Relaxed structures: MgLa2NbO6

In MgLa2NbO6, one O atom in 18 was replaced by N or Cl. All runs used one cell of 30 atoms, in which the atoms and the lattice relaxed.

MgLa2NbO6 (R-3), relaxed in HSE06:
{"group": "R-3", "cell": {"a": 5.746, "c": 13.233}, "sites": [["La", "6c", 0, 0, 0.2523], ["Mg", "3a", 0, 0, 0], ["Nb", "3b", 0, 0, 0.5], ["O", "18f", 0.0007, 0.5833, 0.2476]]}

N substituting for O in MgLa2NbO6 (R-3), 1 in 18, relaxed in r2SCAN:
30
Lattice="-5.7519 -0.0198 0.0321 2.8588 -4.9458 0.0005 -0.0779 -0.0447 13.5246" pbc="T T T"
O -1.17 -1.205 1.143
O -3.36 -3.36 1.188
La 0.005 -3.307 1.232
O -4.122 -0.42 1.224
Nb -2.856 -1.667 2.254
La -2.861 -4.972 3.278
O 0.5 -4.915 3.327
O -1.593 -2.924 3.268
O -4.551 -2.122 3.373
Mg -0.005 -3.302 4.513
La -2.882 -1.666 5.332
O -0.497 -1.59 5.608
N -1.341 -4.496 5.68
O 1.592 -3.724 5.748
Nb -2.84 -4.95 6.706
La -0.054 -3.376 7.817
O -4.725 -1.244 7.983
O -1.702 -0.451 7.994
O -2.499 -3.481 8.063
Mg -2.976 -1.699 9.038
La -0.134 -0.058 10.016
O 1.429 -2.929 10.098
O -0.592 -4.93 10.198
O -1.335 -2.166 10.282
Nb -0.102 -3.351 11.289
O 1.139 -4.526 12.349
O 0.398 -1.763 12.415
O -1.627 -3.777 12.516
La -2.932 -1.705 12.693
Mg -5.808 -0.07 13.528

N substituting for O in MgLa2NbO6 (R-3), 1 in 18, relaxed in PBEsol:
30
Lattice="-5.6882 -0.0172 0.0611 2.829 -4.8935 -0.0256 -0.1453 -0.0124 13.544" pbc="T T T"
O -3.253 -3.208 1.034
La 0.032 -3.229 1.216
O -1.152 -1.121 1.245
O -4.041 -0.38 1.261
Nb -2.828 -1.632 2.272
O -1.618 -2.9 3.243
O 1.188 -2.138 3.273
La -5.686 -0.047 3.375
O -2.416 -0.047 3.49
Mg -0.045 -3.23 4.53
O -0.483 -1.408 5.4
La -2.894 -1.555 5.537
N -1.379 -4.292 5.805
O 1.517 -3.55 5.819
Nb -2.918 -4.878 6.751
O -1.92 -0.649 7.634
La -0.168 -3.377 7.853
O -4.813 -1.262 8.024
O -2.672 -3.524 8.232
Mg -2.972 -1.666 9.052
O -0.452 -4.746 9.959
La -2.902 -4.892 10.197
O -1.237 -2.046 10.236
O -4.086 -2.694 10.465
Nb -0.089 -3.291 11.299
O 1.053 -4.584 12.317
O -1.771 -3.888 12.278
La -2.961 -1.751 12.567
O 0.261 -1.842 12.631
Mg -5.811 -0.059 13.593

N substituting for O in MgLa2NbO6 (R-3), 1 in 18, relaxed in HSE06:
30
Lattice="-5.7392 -0.0202 0.0314 2.8521 -4.9401 -0.0032 -0.0761 -0.0337 13.516" pbc="T T T"
O -1.156 -1.214 1.136
O -3.362 -3.361 1.188
La 0.006 -3.303 1.229
O -4.105 -0.409 1.218
Nb -2.85 -1.666 2.253
La -2.853 -4.966 3.235
O 0.513 -4.907 3.319
O -1.594 -2.933 3.264
O 1.184 -2.09 3.334
Mg -0.004 -3.3 4.509
La -2.875 -1.671 5.258
O -0.507 -1.587 5.633
N -1.343 -4.502 5.677
O 1.595 -3.712 5.756
Nb -2.83 -4.94 6.694
La -0.052 -3.361 7.794
O -4.736 -1.229 7.993
O -1.689 -0.415 8.02
O -2.476 -3.479 8.052
Mg -2.969 -1.687 9.025
La -0.14 -0.049 9.987
O 1.411 -2.938 10.084
O -0.601 -4.91 10.216
O -1.321 -2.161 10.281
Nb -0.102 -3.336 11.272
O 1.118 -4.511 12.344
O 0.424 -1.759 12.398
O -1.611 -3.724 12.523
La -2.917 -1.687 12.716
Mg -5.79 -0.057 13.51

Cl substituting for O in MgLa2NbO6 (R-3), 1 in 18, relaxed in r2SCAN:
30
Lattice="-5.7789 -0.0049 0.0983 2.8852 -5.0339 -0.0335 -0.2279 -0.042 13.7478" pbc="T T T"
La 0.026 -3.392 0.827
O -4.053 -0.535 1.08
O -1.158 -1.269 1.187
O -3.25 -3.357 1.298
Nb -2.82 -1.585 2.28
O 0.48 -4.798 3.042
La -2.864 -4.928 3.253
O -1.65 -2.747 3.541
O -4.366 -1.907 3.536
Mg 0.235 -3.217 4.383
O 1.906 -4.13 5.302
La -2.653 -2.09 5.74
Cl -1.077 -4.697 5.852
O -0.306 -1.91 5.955
Nb -0.435 -0.164 6.981
O -2.878 -3.27 7.894
O -1.942 -0.367 8.238
La -0.328 -3.34 8.532
O -5.097 -1.124 8.478
Mg -3.252 -1.7 9.237
O 1.438 -2.989 10.407
O -1.57 -2.18 10.409
La -0.308 -0.075 10.459
O -3.634 -0.117 10.56
Nb -0.285 -3.409 11.519
La -3.158 -1.719 12.539
O 0.195 -1.663 12.502
O 0.967 -4.658 12.629
O -1.989 -3.813 12.625
Mg -5.997 -0.052 13.812

Cl substituting for O in MgLa2NbO6 (R-3), 1 in 18, relaxed in PBEsol:
30
Lattice="-5.7494 -0.0055 0.0937 2.8699 -4.9938 -0.0358 -0.217 -0.0292 13.6805" pbc="T T T"
La 0.036 -3.37 0.831
O -4.017 -0.53 1.05
O -1.122 -1.269 1.185
O -3.234 -3.332 1.286
Nb -2.795 -1.568 2.266
O 0.48 -4.729 2.997
La -2.851 -4.89 3.217
O -1.646 -2.73 3.544
O -4.334 -1.871 3.545
Mg 0.225 -3.192 4.358
O 1.886 -4.116 5.267
La -2.659 -2.094 5.672
Cl -1.077 -4.668 5.836
O -0.32 -1.895 5.96
Nb -0.425 -0.153 6.962
O -2.841 -3.25 7.836
O -1.934 -0.346 8.183
O -5.067 -1.102 8.447
La -0.333 -3.296 8.474
Mg -3.227 -1.678 9.187
O 1.434 -2.964 10.346
O -1.548 -2.155 10.342
La -0.295 -0.063 10.422
O -3.606 -0.099 10.501
Nb -0.275 -3.367 11.452
O 0.205 -1.634 12.426
La -3.135 -1.688 12.492
O 0.963 -4.602 12.569
O -1.964 -3.761 12.554
Mg -5.953 -0.037 13.746
